Relaxed structures: ZrNi2

In ZrNi2, one Zr atom in 8 was replaced by Na, Y or Hf. All runs used one cell of 24 atoms, in which the atoms and the lattice relaxed.

Na substituting for Zr in ZrNi2 (Fd-3m), 1 in 8, relaxed in PBE (VASP):
{"group": "P-43m", "cell": {"a": 6.959}, "sites": [["Na", "1a", 0, 0, 0], ["Ni", "4e", 0.3764, 0.3764, 0.3764], ["Ni", "12i", 0.129, 0.129, 0.3813], ["Zr", "3c", 0, 0.5, 0.5], ["Zr", "4e", 0.2389, 0.2389, 0.7611]]}

Y substituting for Zr in ZrNi2 (Fd-3m), 1 in 8, relaxed in PBE (VASP):
{"group": "P-43m", "cell": {"a": 6.999}, "sites": [["Ni", "4e", 0.3753, 0.3753, 0.3753], ["Ni", "12i", 0.1272, 0.1272, 0.3794], ["Y", "1a", 0, 0, 0], ["Zr", "3c", 0, 0.5, 0.5], ["Zr", "4e", 0.2542, 0.2542, 0.7458]]}

Hf substituting for Zr in ZrNi2 (Fd-3m), 1 in 8, relaxed in PBE (VASP):
{"group": "P-43m", "cell": {"a": 6.963}, "sites": [["Hf", "1a", 0, 0, 0], ["Ni", "4e", 0.3748, 0.3748, 0.3748], ["Ni", "12i", 0.1245, 0.1245, 0.374], ["Zr", "3c", 0, 0.5, 0.5], ["Zr", "4e", 0.2498, 0.2498, 0.7502]]}
